Ag3SnF7 (Cm)

Ag3SnF7 was built from Ag3HfF7 (Cm) by replacing Hf by Ti, then replacing Ti by Sn.

Structure relaxed by r2SCAN in our DFT code. Also run on that structure: the hybrid HSE06 (our DFT code). Relaxed separately: PBEsol (our DFT code) and r2SCAN+rVV10 (our DFT code).

Computing times, on virtual CPUs of a shared Intel Xeon server
Method | k-points | One run
r2SCAN (our DFT code) | 6×6×5 | 2.8 min on 2 CPUs
PBEsol (our DFT code) | 6×6×5 | 3.6 min on 1 CPU
r2SCAN+rVV10 (our DFT code) | 6×6×5 | 3.1 min on 1 CPU
mTASK (VASP) | 6×6×5 | not given
HSE06 (our DFT code) | 3×3×3 | 3.5 min on 1 CPU
PBE0 (VASP) | 3×3×3 | not given
HSE06+BSE (VASP) | 5×5×5 | not given
One run is the wall time to compute the 11-atom cell from scratch, at fixed geometry with those k-points, plus any analysis of its bands, orbitals and charges, which differs between methods. The time of a method with +BSE in its name includes its semilocal bands and screening, but not the run whose gap it borrows.

The crystal is monoclinic (Cm). Its primitive cell in POSCAR format:
Ag3SnF7
1.0
3.8872 -3.7318 0.0606
3.8872 3.7318 0.0606
-3.1842 0 5.3212
F Ag Sn
7 3 1
Direct
0.3667 0.3667 0.2408
0.6383 0.6383 0.8448
0.8757 0.8757 0.2906
0.8744 0.4388 0.3399
0.4388 0.8744 0.3399
0.1876 0.5625 0.877
0.5625 0.1876 0.877
0.0205 0.0205 0.0229
0.8011 0.2353 0.6135
0.2353 0.8011 0.6135
0.5635 0.5635 0.1186

Sn has 7 F at 2.01 to 2.11 Å.

Property | r2SCAN | HSE06 | PBEsol | r2SCAN+rVV10
Band gap (eV) | 1.31 | 2.76 | 0.70 | 1.19
Formation energy (eV/atom) | −1.880 | n/a | −1.603 | −1.901
Volume per atom (Å³) | 14.17 | n/a | 14.21 | 13.75
Harmonic-mean electron mass (m_e) | 0.499 | n/a | 0.491 | 0.494
Mean electronic permittivity | 2.98 | n/a | n/a | n/a
Highest TO phonon at Γ (cm⁻¹) | 529 | n/a | 506 | n/a

In r2SCAN the valence edge is mainly Ag d and F p. PBE0 typically makes a semiconductor's gap 0.5 eV too wide. The hybrid PBE0 in the program VASP disagrees on the band gap, giving 3.45 eV. The machine-learned potential SevenNet-0 has no result, as it relaxes the parent to another structure. Excitons were added by the Bethe-Salpeter equation (HSE06+BSE, in VASP), on r2SCAN bands moved rigidly to the gap of HSE06. In tests, such excitons' binding energies lay 10 to 90% above those of published calculations. The ions are held still. In a polar crystal their screening weakens the real binding, at times severalfold if it is well under 1 eV. In HSE06+BSE, the lowest direct exciton's binding energy is 1.03 eV. The binding energy counts from the smallest direct gap, and that exciton is dark or weak.

At 0 K, r2SCAN finds no imaginary vibration at the zone centre, though PBEsol finds it unstable against strain.